Crystal record: ZnSe2C2O6F6 (R-3)

This crystal was built from ZnS2C2O6F6 (R-3) by replacing S by Se.

How was it computed?
We optimised the atoms and lattice with plane-wave r2SCAN+D3(BJ) in our DFT code, keeping the symmetry. For comparison we relaxed it with the hybrid HSE06+D3(BJ) (our DFT code), rVV10 (our DFT code) and the machine-learned potential SevenNet-0+D3(BJ).

Computing times, on virtual CPUs of a shared AMD EPYC server
Method | k-points | One run
r2SCAN+D3(BJ) (our DFT code) | 5×5×5 | 62 s on 1 CPU
rVV10 (our DFT code) | 5×5×5 | 43 s on 1 CPU
r2SCAN+D4 (VASP) | 5×5×5 | not given
MVS (VASP) | 5×5×5 | not given
HSE06+D3(BJ) (our DFT code) | 3×3×3 | 38 s on 2 CPUs
SevenNet-0+D3(BJ) | n/a | under 1 s on 1 CPU
One run is the wall time to compute the 17-atom cell from scratch, at fixed geometry with those k-points, plus any analysis of its bands, orbitals and charges, which differs between methods. Semilocal runs correct the energies, forces and stresses of HSE06+D3(BJ) (our DFT code) for a coarse k-mesh, and a single run's time leaves them out.

The formation energy's elemental references include diamond-cubic C. HSE06+D3(BJ) (our DFT code): In tests on layered crystals, this functional made a layer's own lattice about 1% too small, and put the layers about 3% too close. The HSE06+D3(BJ) k-mesh is coarse, which can put its gap about 0.05 eV off.

What does the calculation predict?
Property | r2SCAN+D3(BJ) | HSE06+D3(BJ) | rVV10 | SevenNet-0+D3(BJ)
Band gap (eV) | 4.13 | 5.71 | 2.95 | n/a
Formation energy (eV/atom) | −1.214 | −1.154 | −1.127 | −1.113
Volume per atom (Å³) | 13.92 | 14.32 | 14.33 | 13.78
Bulk modulus (GPa) | n/a | 13 | 17 | 21
Harmonic-mean electron mass (m_e) | 0.962 | 0.927 | 0.925 | n/a
Harmonic-mean hole mass (m_e) | 2.64 | 2.62 | 2.88 | n/a
Shear modulus (GPa) | n/a | 8 | 10 | 13

In r2SCAN+D3(BJ) the gap is indirect; the valence edge is mainly O p.

What is known of its stability?
At 0 K, r2SCAN+D3(BJ) finds no imaginary vibration at the zone centre.

Where are the atoms?
Trigonal, R-3 (No. 148, hexagonal axes), with a = 5.074 Å, c = 31.845 Å
C 6c (0, 0, 0.2188)
O 18f (0.3423, 0.0335, 0.0390)
F 18f (0.0301, 0.2606, 0.2053)
Se 6c (0, 0, 0.2826)
Zn 3a (0, 0, 0)

Zn has 6 O at 2.07 Å.